Relaxed structures: Ge3Si3N8

In Ge3Si3N8, every Si atom was replaced by Sn or Hf. Each began in the structure of Ge3Si3N8, and the atoms and the lattice relaxed within its symmetry.

Ge3Si3N8 (R-3m), relaxed in rSCAN (VASP):
{"group": "R-3m", "cell": {"a": 5.633, "c": 13.886}, "sites": [["Ge", "3b", 0, 0, 0.5], ["Ge", "6c", 0, 0, 0.1236], ["N", "6c", 0, 0, 0.2607], ["N", "18h", 0.0257, 0.5129, 0.2578], ["Si", "9e", 0, 0.5, 0]]}

Ge3Sn3N8 (R-3m), relaxed in rSCAN (VASP):
{"group": "R-3m", "cell": {"a": 6.122, "c": 14.955}, "sites": [["Ge", "3b", 0, 0, 0.5], ["Ge", "6c", 0, 0, 0.1275], ["N", "6c", 0, 0, 0.2533], ["N", "18h", 0.0158, 0.5079, 0.2469], ["Sn", "9e", 0, 0.5, 0]]}

Ge3Hf3N8 (R-3m), unstable to distortion according to a learned potential, relaxed in rSCAN (VASP):
{"group": "R-3m", "cell": {"a": 6.161, "c": 14.909}, "sites": [["Ge", "3b", 0, 0, 0.5], ["Ge", "6c", 0, 0, 0.1281], ["Hf", "9e", 0, 0.5, 0], ["N", "6c", 0, 0, 0.2538], ["N", "18h", 0.0107, 0.5054, 0.2481]]}
